Relaxed structures: Ge2PtSe2Te2

In a sheet of Ge2PtSe2Te2, one Ge atom in 10 was replaced by Ga, Sb or Bi. All runs used one cell of 35 atoms, in which the atoms and the in-plane lattice relaxed.

A sheet of Ge2PtSe2Te2, relaxed in r2SCAN:
35
Lattice="9.5304 5.7252 0 -9.5304 5.7252 0 0 0 19.2494" pbc="T T F"
Se -1.906 2.023 6.494
Se 1.906 2.023 6.494
Se -3.812 7.748 6.494
Se 0 7.748 6.494
Se 3.812 7.748 6.494
Ge 0 1.942 8.04
Ge -5.718 7.667 8.04
Ge -1.906 7.667 8.04
Ge 1.906 7.667 8.04
Ge 5.718 7.667 8.04
Te -7.624 4.627 8.116
Te -3.812 4.627 8.116
Te 0 4.627 8.116
Te 3.812 4.627 8.116
Te 7.624 4.627 8.116
Pt 0 0 9.625
Pt -5.718 5.725 9.625
Pt -1.906 5.725 9.625
Pt 1.906 5.725 9.625
Pt 5.718 5.725 9.625
Te -7.624 6.823 11.133
Te -3.812 6.823 11.133
Te 0 6.823 11.133
Te 3.812 6.823 11.133
Te 7.624 6.823 11.133
Ge -5.718 3.783 11.209
Ge -1.906 3.783 11.209
Ge 1.906 3.783 11.209
Ge 5.718 3.783 11.209
Ge 0 9.508 11.209
Se -3.812 3.702 12.756
Se 0 3.702 12.756
Se 3.812 3.702 12.756
Se -1.906 9.428 12.756
Se 1.906 9.428 12.756

A sheet of Ge2PtSe2Te2, relaxed in PBEsol:
35
Lattice="9.5176 5.6667 0 -9.5176 5.6667 0 0 0 19.2494" pbc="T T F"
Se -1.904 2.038 6.556
Se 1.904 2.038 6.556
Se -3.807 7.704 6.556
Se 0 7.704 6.556
Se 3.807 7.704 6.556
Ge 0 1.975 8.116
Te -7.614 4.646 8.086
Te -3.807 4.646 8.086
Te 0 4.646 8.086
Te 3.807 4.646 8.086
Te 7.614 4.646 8.086
Ge -5.711 7.642 8.116
Ge -1.904 7.642 8.116
Ge 1.904 7.642 8.116
Ge 5.711 7.642 8.116
Pt 0 0 9.625
Pt -5.711 5.667 9.625
Pt -1.904 5.667 9.625
Pt 1.904 5.667 9.625
Pt 5.711 5.667 9.625
Ge -5.711 3.692 11.134
Ge -1.904 3.692 11.134
Ge 1.904 3.692 11.134
Ge 5.711 3.692 11.134
Ge 0 9.358 11.134
Te -7.614 6.687 11.164
Te -3.807 6.687 11.164
Te 0 6.687 11.164
Te 3.807 6.687 11.164
Te 7.614 6.687 11.164
Se -3.807 3.629 12.693
Se 0 3.629 12.693
Se 3.807 3.629 12.693
Se -1.904 9.296 12.693
Se 1.904 9.296 12.693

Ga substituting for Ge in a sheet of Ge2PtSe2Te2, 1 in 10, spin-polarized, relaxed in r2SCAN:
35
Lattice="9.5595 5.7291 0 -9.5595 5.7291 0 0 0 19.2494" pbc="T T F"
Se -1.973 2.036 6.502
Se 1.973 2.036 6.502
Se -3.806 7.756 6.506
Se 0 7.811 6.49
Se 3.806 7.756 6.506
Ga 0 1.906 7.999
Ge -5.726 7.67 8.035
Ge -1.898 7.683 8.04
Ge 1.898 7.683 8.04
Ge 5.726 7.67 8.035
Te -7.651 4.64 8.137
Te -3.823 4.635 8.117
Te 3.823 4.635 8.117
Te 7.651 4.64 8.137
Te 0 4.611 8.153
Pt -5.731 5.735 9.626
Pt -1.914 5.734 9.623
Pt 1.914 5.734 9.623
Pt 5.731 5.735 9.626
Pt 0 11.445 9.632
Te -7.659 6.836 11.095
Te -3.826 6.829 11.135
Te 0 6.803 11.127
Te 3.826 6.829 11.135
Te 7.659 6.836 11.095
Ge -5.738 3.787 11.21
Ge -1.919 3.786 11.193
Ge 1.919 3.786 11.193
Ge 5.738 3.787 11.21
Ge 0 9.492 11.252
Se -3.818 3.71 12.747
Se 0 3.686 12.73
Se 3.818 3.71 12.747
Se -1.933 9.409 12.776
Se 1.933 9.409 12.776

Ga substituting for Ge in a sheet of Ge2PtSe2Te2, 1 in 10, spin-polarized, relaxed in PBEsol:
35
Lattice="9.5392 5.6508 0 -9.5392 5.6508 0 0 0 19.2494" pbc="T T F"
Se -1.965 2.048 6.571
Se 1.965 2.048 6.571
Se -3.796 7.693 6.582
Se 3.796 7.693 6.582
Se 0 7.775 6.572
Ga 0 1.947 8.11
Te 0 4.633 8.089
Te -7.631 4.686 8.064
Te -3.81 4.665 8.069
Te 3.81 4.665 8.069
Te 7.631 4.686 8.064
Ge -5.715 7.636 8.122
Ge 5.715 7.636 8.122
Ge -1.892 7.657 8.141
Ge 1.892 7.657 8.141
Pt -5.718 5.656 9.626
Pt -1.909 5.656 9.624
Pt 1.909 5.656 9.624
Pt 5.718 5.656 9.626
Pt 0 11.289 9.625
Ge -5.728 3.669 11.126
Ge -1.911 3.659 11.101
Ge 1.911 3.659 11.101
Ge 5.728 3.669 11.126
Ge 0 9.3 11.137
Te -7.641 6.637 11.16
Te -3.814 6.645 11.182
Te 0 6.625 11.192
Te 3.814 6.645 11.182
Te 7.641 6.637 11.16
Se -3.809 3.61 12.673
Se 0 3.566 12.655
Se 3.809 3.61 12.673
Se -1.926 9.231 12.701
Se 1.926 9.231 12.701

Sb substituting for Ge in a sheet of Ge2PtSe2Te2, 1 in 10, relaxed in r2SCAN:
35
Lattice="9.6463 5.7625 0 -9.6463 5.7625 0 0 0 19.2494" pbc="T T F"
Se -2.143 2.007 6.367
Se 2.143 2.007 6.367
Se -3.831 7.801 6.515
Se 3.831 7.801 6.515
Se 0 7.886 6.552
Sb 0 1.976 7.903
Ge -5.727 7.701 8.046
Ge 5.727 7.701 8.046
Te -3.857 4.647 8.149
Te 3.857 4.647 8.149
Te 0 4.844 8.056
Ge -1.939 7.732 8.064
Ge 1.939 7.732 8.064
Te -7.704 4.645 8.179
Te 7.704 4.645 8.179
Pt -5.775 5.762 9.642
Pt -1.929 5.779 9.631
Pt 1.929 5.779 9.631
Pt 5.775 5.762 9.642
Pt 0 11.456 9.672
Te -7.713 6.861 11.12
Te -3.85 6.87 11.128
Te 0 6.859 11.145
Te 3.85 6.87 11.128
Te 7.713 6.861 11.12
Ge -5.783 3.812 11.223
Ge -1.92 3.806 11.198
Ge 1.92 3.806 11.198
Ge 5.783 3.812 11.223
Ge 0 9.555 11.281
Se -3.846 3.695 12.727
Se 0 3.682 12.729
Se 3.846 3.695 12.727
Se -1.969 9.478 12.775
Se 1.969 9.478 12.775

Sb substituting for Ge in a sheet of Ge2PtSe2Te2, 1 in 10, relaxed in PBEsol:
35
Lattice="9.6643 5.6991 0 -9.6643 5.6991 0 0 0 19.2494" pbc="T T F"
Se -2.106 2.03 6.48
Se 2.106 2.03 6.48
Se -3.858 7.756 6.585
Se 0 7.804 6.632
Se 3.858 7.756 6.585
Sb 0 2.047 8.039
Te 0 4.912 7.999
Te -7.722 4.671 8.143
Te -3.864 4.665 8.121
Te 3.864 4.665 8.121
Te 7.722 4.671 8.143
Ge -5.746 7.674 8.136
Ge -1.964 7.708 8.141
Ge 1.964 7.708 8.141
Ge 5.746 7.674 8.136
Pt -5.787 5.694 9.64
Pt -1.931 5.715 9.623
Pt 1.931 5.715 9.623
Pt 5.787 5.694 9.64
Pt 0 11.33 9.669
Ge -5.793 3.709 11.141
Ge -1.921 3.704 11.106
Ge 1.921 3.704 11.106
Ge 5.793 3.709 11.141
Te -3.857 6.72 11.149
Te 3.857 6.72 11.149
Te -7.726 6.711 11.151
Te 0 6.712 11.165
Te 7.726 6.711 11.151
Ge 0 9.39 11.201
Se -3.849 3.604 12.645
Se 0 3.589 12.646
Se 3.849 3.604 12.645
Se -1.964 9.331 12.695
Se 1.964 9.331 12.695

Bi substituting for Ge in a sheet of Ge2PtSe2Te2, 1 in 10, relaxed in r2SCAN:
35
Lattice="9.6507 5.7728 0 -9.6507 5.7728 0 0 0 19.2494" pbc="T T F"
Se -2.302 1.949 6.266
Se 2.302 1.949 6.266
Se -3.784 7.82 6.525
Se 3.784 7.82 6.525
Se 0 7.97 6.567
Bi 0 1.957 7.794
Ge -5.703 7.701 8.022
Ge 5.703 7.701 8.022
Te 0 4.893 8.058
Ge -1.924 7.759 8.084
Ge 1.924 7.759 8.084
Te -3.852 4.649 8.157
Te 3.852 4.649 8.157
Te -7.712 4.659 8.211
Te 7.712 4.659 8.211
Pt -5.769 5.78 9.646
Pt -1.928 5.801 9.646
Pt 1.928 5.801 9.646
Pt 5.769 5.78 9.646
Pt 0 11.444 9.713
Te -7.715 6.879 11.113
Te -3.851 6.888 11.14
Te 3.851 6.888 11.14
Te 7.715 6.879 11.113
Ge -5.785 3.822 11.226
Ge -1.92 3.814 11.192
Ge 1.92 3.814 11.192
Ge 5.785 3.822 11.226
Te 0 6.867 11.172
Ge 0 9.559 11.325
Se -3.841 3.708 12.726
Se 0 3.682 12.725
Se 3.841 3.708 12.726
Se -1.98 9.495 12.802
Se 1.98 9.495 12.802

Bi substituting for Ge in a sheet of Ge2PtSe2Te2, 1 in 10, relaxed in PBEsol:
35
Lattice="9.6481 5.7104 0 -9.6481 5.7104 0 0 0 19.2494" pbc="T T F"
Se -2.302 1.942 6.353
Se 2.302 1.942 6.353
Se -3.794 7.761 6.595
Se 3.794 7.761 6.595
Se 0 7.935 6.646
Bi 0 2.015 7.863
Te 0 4.953 8.012
Te -3.85 4.664 8.131
Te 3.85 4.664 8.131
Ge -5.699 7.675 8.117
Ge 5.699 7.675 8.117
Te -7.704 4.687 8.168
Te 7.704 4.687 8.168
Ge -1.936 7.737 8.172
Ge 1.936 7.737 8.172
Pt -1.925 5.733 9.645
Pt 1.925 5.733 9.645
Pt -5.766 5.716 9.651
Pt 5.766 5.716 9.651
Pt 0 11.336 9.69
Ge -5.786 3.722 11.147
Ge -1.916 3.714 11.113
Ge 1.916 3.714 11.113
Ge 5.786 3.722 11.147
Te -7.716 6.735 11.143
Te 7.716 6.735 11.143
Te -3.846 6.742 11.171
Te 0 6.729 11.195
Te 3.846 6.742 11.171
Ge 0 9.41 11.231
Se -3.841 3.622 12.655
Se 0 3.594 12.659
Se 3.841 3.622 12.655
Se -1.972 9.351 12.724
Se 1.972 9.351 12.724
